Computed properties of LuRh2As2 (P4/nmm)

LuRh2As2 was derived from NdRh2As2 (P4/nmm) by replacing Nd by Lu.

Method
The geometry is from PBE (VASP, 500 eV cutoff) under symmetry constraints. Single-point runs followed with SCAN (VASP). Values from the machine-learned potential MACE-MPA-0 follow a separate relaxation.

Computing times, on virtual CPUs of a shared server
Method | k-points | One run
PBE (VASP) | 7×7×3 | 74 s on 4 CPUs
SCAN (VASP) | 7×7×3 | 3 min on 6 CPUs
MACE-MPA-0 | n/a | under 1 s on 1 CPU
One run is the wall time to compute the 10-atom cell from scratch, at fixed geometry with those k-points, plus any analysis of its bands, orbitals and charges, which differs between methods.

The density of states is a broadened average over interpolated bands, and can be 20% or more from the value at the Fermi level itself.

Structure
Tetragonal, P4/nmm (No. 129, origin choice 1), with a = 4.054 Å, c = 10.753 Å
As 2b (0, 0, 1/2), 2c (1/2, 0, 0.1385)
Rh 2a (0, 0, 0), 2c (1/2, 0, 0.3603)
Lu 2c (0, 1/2, 0.2344)

Stability
At 0 K, MACE-MPA-0 finds no imaginary vibration in a supercell of 40 atoms.

Properties
Property | PBE | MACE-MPA-0 | SCAN
Formation energy (eV/atom) | −0.764 | −0.791 | n/a
Volume per atom (Å³) | 17.67 | 17.84 | n/a
Bulk modulus (GPa) | n/a | 122 | n/a
Density of states at E_F (states/eV per atom) | 0.50 | n/a | 0.43

It has no band gap in PBE.